Relaxed structures: MgSiO3

Biaxial strain was applied to MgSiO3 in the (010) plane. Positive strain is tensile. The atoms and the rest of the lattice relaxed, so that the only stress is the imposed one.

MgSiO3 (P21/c), relaxed in r2SCAN:
{"group": "P2_1/c", "cell": {"a": 9.375, "b": 8.81, "c": 5.166, "beta": 103.28}, "sites": [["Mg", "4e", 0.2511, 0.1537, 0.5348], ["Mg", "4e", 0.2559, 0.5127, 0.5427], ["O", "4e", 0.1062, 0.7185, 0.4885], ["O", "4e", 0.1231, 0.0009, 0.3021], ["O", "4e", 0.1335, 0.1603, 0.8203], ["O", "4e", 0.3656, 0.5176, 0.2553], ["O", "4e", 0.3761, 0.1604, 0.2526], ["O", "4e", 0.3943, 0.693, 0.8457], ["Si", "4e", 0.0433, 0.659, 0.7472], ["Si", "4e", 0.4464, 0.6629, 0.175]]}

MgSiO3 (P21/c), -1.6% biaxial strain in the (010) plane, relaxed in r2SCAN:
{"group": "P2_1/c", "cell": {"a": 9.225, "b": 8.922, "c": 5.083, "beta": 103.29}, "sites": [["Mg", "4e", 0.2511, 0.154, 0.5359], ["Mg", "4e", 0.2572, 0.5117, 0.5443], ["O", "4e", 0.1086, 0.7158, 0.4825], ["O", "4e", 0.1222, 0.5003, 0.8047], ["O", "4e", 0.1345, 0.1619, 0.8238], ["O", "4e", 0.3655, 0.5188, 0.2533], ["O", "4e", 0.3763, 0.1614, 0.2542], ["O", "4e", 0.3914, 0.6916, 0.8351], ["Si", "4e", 0.0445, 0.6592, 0.7455], ["Si", "4e", 0.4439, 0.6633, 0.1689]]}

MgSiO3 (P21/c), -1.6% biaxial strain in the (010) plane, relaxed in PBEsol:
{"group": "P2_1/c", "cell": {"a": 9.245, "b": 8.948, "c": 5.095, "beta": 103.42}, "sites": [["Mg", "4e", 0.2513, 0.1542, 0.5357], ["Mg", "4e", 0.2573, 0.5126, 0.5442], ["O", "4e", 0.109, 0.7155, 0.482], ["O", "4e", 0.1222, 0.0003, 0.3039], ["O", "4e", 0.1354, 0.1619, 0.8242], ["O", "4e", 0.3655, 0.5183, 0.2532], ["O", "4e", 0.3758, 0.1616, 0.2536], ["O", "4e", 0.3907, 0.6911, 0.8335], ["Si", "4e", 0.0442, 0.659, 0.745], ["Si", "4e", 0.4439, 0.6632, 0.1684]]}

MgSiO3 (P21/c), -0.8% biaxial strain in the (010) plane, relaxed in r2SCAN:
{"group": "P2_1/c", "cell": {"a": 9.3, "b": 8.864, "c": 5.124, "beta": 103.29}, "sites": [["Mg", "4e", 0.2511, 0.1538, 0.5355], ["Mg", "4e", 0.2566, 0.5123, 0.5437], ["O", "4e", 0.1074, 0.7172, 0.4857], ["O", "4e", 0.1226, 0.0004, 0.3035], ["O", "4e", 0.1341, 0.1612, 0.8222], ["O", "4e", 0.3655, 0.5183, 0.2544], ["O", "4e", 0.3763, 0.1609, 0.2537], ["O", "4e", 0.3927, 0.6922, 0.8401], ["Si", "4e", 0.0439, 0.6591, 0.7464], ["Si", "4e", 0.4451, 0.6631, 0.1717]]}

MgSiO3 (P21/c), -0.8% biaxial strain in the (010) plane, relaxed in PBEsol:
{"group": "P2_1/c", "cell": {"a": 9.32, "b": 8.888, "c": 5.136, "beta": 103.42}, "sites": [["Mg", "4e", 0.2513, 0.1541, 0.5353], ["Mg", "4e", 0.2568, 0.5132, 0.5436], ["O", "4e", 0.1079, 0.7169, 0.4853], ["O", "4e", 0.1226, 0.001, 0.3026], ["O", "4e", 0.135, 0.1611, 0.8225], ["O", "4e", 0.3655, 0.5178, 0.2545], ["O", "4e", 0.3757, 0.1611, 0.2533], ["O", "4e", 0.3921, 0.6916, 0.8385], ["Si", "4e", 0.0435, 0.6588, 0.7459], ["Si", "4e", 0.4451, 0.663, 0.1713]]}

MgSiO3 (P21/c), +0.8% biaxial strain in the (010) plane, relaxed in r2SCAN:
{"group": "P2_1/c", "cell": {"a": 9.45, "b": 8.758, "c": 5.207, "beta": 103.29}, "sites": [["Mg", "4e", 0.2511, 0.1534, 0.5339], ["Mg", "4e", 0.2551, 0.5131, 0.5412], ["O", "4e", 0.1049, 0.7199, 0.4912], ["O", "4e", 0.1236, 0.0013, 0.3005], ["O", "4e", 0.133, 0.1595, 0.8184], ["O", "4e", 0.3658, 0.5168, 0.2561], ["O", "4e", 0.3757, 0.1598, 0.2509], ["O", "4e", 0.396, 0.6941, 0.8519], ["Si", "4e", 0.0427, 0.6588, 0.748], ["Si", "4e", 0.4479, 0.6626, 0.1788]]}

MgSiO3 (P21/c), +0.8% biaxial strain in the (010) plane, relaxed in PBEsol:
{"group": "P2_1/c", "cell": {"a": 9.471, "b": 8.775, "c": 5.219, "beta": 103.42}, "sites": [["Mg", "4e", 0.2513, 0.1537, 0.534], ["Mg", "4e", 0.2554, 0.5143, 0.5416], ["O", "4e", 0.1053, 0.7195, 0.4906], ["O", "4e", 0.1236, 0.002, 0.2997], ["O", "4e", 0.1339, 0.1594, 0.8189], ["O", "4e", 0.3657, 0.5165, 0.2564], ["O", "4e", 0.3752, 0.16, 0.2509], ["O", "4e", 0.3954, 0.6933, 0.8501], ["Si", "4e", 0.0423, 0.6585, 0.7472], ["Si", "4e", 0.4479, 0.6624, 0.1782]]}

MgSiO3 (P21/c), +1.6% biaxial strain in the (010) plane, relaxed in r2SCAN:
{"group": "P2_1/c", "cell": {"a": 9.525, "b": 8.709, "c": 5.248, "beta": 103.29}, "sites": [["Mg", "4e", 0.2511, 0.1531, 0.5326], ["Mg", "4e", 0.2541, 0.5133, 0.539], ["O", "4e", 0.1037, 0.7211, 0.4934], ["O", "4e", 0.1241, 0.0016, 0.2988], ["O", "4e", 0.1323, 0.1586, 0.8162], ["O", "4e", 0.3661, 0.5159, 0.2566], ["O", "4e", 0.3752, 0.1591, 0.2484], ["O", "4e", 0.3981, 0.6956, 0.8594], ["Si", "4e", 0.0422, 0.6587, 0.7486], ["Si", "4e", 0.4495, 0.6622, 0.1834]]}

MgSiO3 (P21/c), +1.6% biaxial strain in the (010) plane, relaxed in PBEsol:
{"group": "P2_1/c", "cell": {"a": 9.546, "b": 8.723, "c": 5.26, "beta": 103.42}, "sites": [["Mg", "4e", 0.2513, 0.1534, 0.5328], ["Mg", "4e", 0.2545, 0.5146, 0.5396], ["O", "4e", 0.1041, 0.7208, 0.4929], ["O", "4e", 0.1241, 0.0024, 0.298], ["O", "4e", 0.1333, 0.1585, 0.8168], ["O", "4e", 0.3659, 0.5156, 0.2571], ["O", "4e", 0.3747, 0.1593, 0.2486], ["O", "4e", 0.3974, 0.6946, 0.8573], ["Si", "4e", 0.0417, 0.6584, 0.7478], ["Si", "4e", 0.4495, 0.6621, 0.1826]]}

MgSiO3 (P21/c), +1.6% biaxial strain in the (010) plane, other dimensions held, relaxed in r2SCAN:
{"group": "P2_1/c", "cell": {"a": 9.525, "b": 8.808, "c": 5.248, "beta": 103.29}, "sites": [["Mg", "4e", 0.251, 0.1522, 0.5308], ["Mg", "4e", 0.2536, 0.5116, 0.5367], ["O", "4e", 0.1036, 0.7215, 0.4931], ["O", "4e", 0.1244, 0.5001, 0.7976], ["O", "4e", 0.1319, 0.1591, 0.8149], ["O", "4e", 0.3658, 0.5168, 0.2549], ["O", "4e", 0.3749, 0.1589, 0.2466], ["O", "4e", 0.3987, 0.6974, 0.8616], ["Si", "4e", 0.0429, 0.6592, 0.7485], ["Si", "4e", 0.4495, 0.6624, 0.1846]]}

MgSiO3 (P21/c), +1.6% biaxial strain in the (010) plane, other dimensions held, relaxed in PBEsol:
{"group": "P2_1/c", "cell": {"a": 9.546, "b": 8.83, "c": 5.26, "beta": 103.42}, "sites": [["Mg", "4e", 0.2512, 0.1524, 0.531], ["Mg", "4e", 0.254, 0.5129, 0.5373], ["O", "4e", 0.104, 0.7211, 0.4923], ["O", "4e", 0.1245, 0.0004, 0.297], ["O", "4e", 0.1329, 0.1591, 0.8155], ["O", "4e", 0.3656, 0.5167, 0.2553], ["O", "4e", 0.3744, 0.1591, 0.2467], ["O", "4e", 0.398, 0.6964, 0.8593], ["Si", "4e", 0.0424, 0.6589, 0.7477], ["Si", "4e", 0.4495, 0.6623, 0.1838]]}
